Relaxed structures: BiSb3Te6

In BiSb3Te6, every Bi atom was replaced by Sc, Ga, Y or In. Each began in the structure of BiSb3Te6, and the atoms and the lattice relaxed within its symmetry.

BiSb3Te6 (R3m), relaxed in PBE+D3(BJ) (VASP):
{"group": "R3m", "cell": {"a": 4.303, "c": 59.873}, "sites": [["Bi", "3a", 0, 0, 0.6997], ["Sb", "3a", 0, 0, 0.1995], ["Sb", "3a", 0, 0, 0.2993], ["Sb", "3a", 0, 0, 0.8012], ["Te", "3a", 0, 0, 0.1061], ["Te", "3a", 0, 0, 0.3962], ["Te", "3a", 0, 0, 0.5004], ["Te", "3a", 0, 0, 0.6043], ["Te", "3a", 0, 0, 0.8947], ["Te", "3a", 0, 0, 0.9985]]}

YSb3Te6 (Cm), held on the lattice of BiSb3Te6, relaxed in PBE+D3(BJ) (VASP):
{"group": "Cm", "cell": {"a": 7.452, "b": 4.297, "c": 20.093, "beta": 97.07}, "sites": [["Sb", "2a", 0.1987, 0, 0.5961], ["Sb", "2a", 0.2011, 0.5, 0.1036], ["Sb", "2a", 0.3004, 0.5, 0.401], ["Te", "2a", 0.1049, 0, 0.3145], ["Te", "2a", 0.1066, 0.5, 0.8199], ["Te", "2a", 0.3932, 0.5, 0.6798], ["Te", "2a", 0.3955, 0, 0.1866], ["Te", "2a", 0.4986, 0, 0.4958], ["Te", "2a", 0.4999, 0.5, 0.9996], ["Y", "2a", 0.3011, 0, 0.9031]]}
